Computed properties of HfSn3S7Se (Pm)

The starting structure is that of SnS2 (P-3m1), with 1/8 of the S replaced by Se and 1/4 of the Sn replaced by Hf in one ordered arrangement.

How was it computed?
Structure relaxed by PBE+D3(BJ) in the program VASP. Also run on that structure: the hybrid B3LYP (VASP). Relaxed separately: the machine-learned potential SevenNet-0+D3(BJ).

Computing times, on virtual CPUs of a shared server
Method | k-points | One run
PBE+D3(BJ) (VASP) | 4×8×3 | 5.3 min on 1 CPU
r2SCAN+rVV10 (VASP) | 4×8×3 | 4.2 min on 16 CPUs
B3LYP (VASP) | 3×4×1 | 5.7 min on 2 CPUs
SevenNet-0+D3(BJ) | n/a | under 1 s on 1 CPU
One run is the wall time to compute the 12-atom cell from scratch, at fixed geometry with those k-points, plus any analysis of its bands, orbitals and charges, which differs between methods.

The B3LYP k-mesh misses a band edge, which was reached by a step of 0.55 eV along the PBE+D3(BJ) bands. The formation energy's elemental references include the S8 molecule.

Where are the atoms?
The crystal is monoclinic, Pm (No. 6), with a = 6.382 Å, b = 3.657 Å, c = 11.722 Å, β = 90.5°. Its sites are S 1b (0.832, 1/2, 0.8750), 1b (0.833, 1/2, 0.3697), 1b (0.169, 1/2, 0.1277), 1a (0.334, 0, 0.8760), 1a (0.678, 0, 0.6218), 1a (0.336, 0, 0.3735), 1a (0.671, 0, 0.1274); Se 1b (0.152, 1/2, 0.6348); Sn 1a (0.001, 0, 0.0010), 1b (0.501, 1/2, 0.0023), 1b (0.494, 1/2, 0.5049); Hf 1a (0.997, 0, 0.4859).

What does the calculation predict?
Band gap (eV): PBE+D3(BJ) gives 0.00, B3LYP gives 0.95
Formation energy (eV/atom): PBE+D3(BJ) gives −0.754, SevenNet-0+D3(BJ) gives −0.795
Volume per atom (Å³): PBE+D3(BJ) gives 22.80, SevenNet-0+D3(BJ) gives 22.29
Bulk modulus (GPa): SevenNet-0+D3(BJ) gives 32

It has no band gap in PBE+D3(BJ).

What is known of its stability?
At 0 K, local-orbital optB88-vdW in the program CP2K finds no imaginary vibration at the zone centre.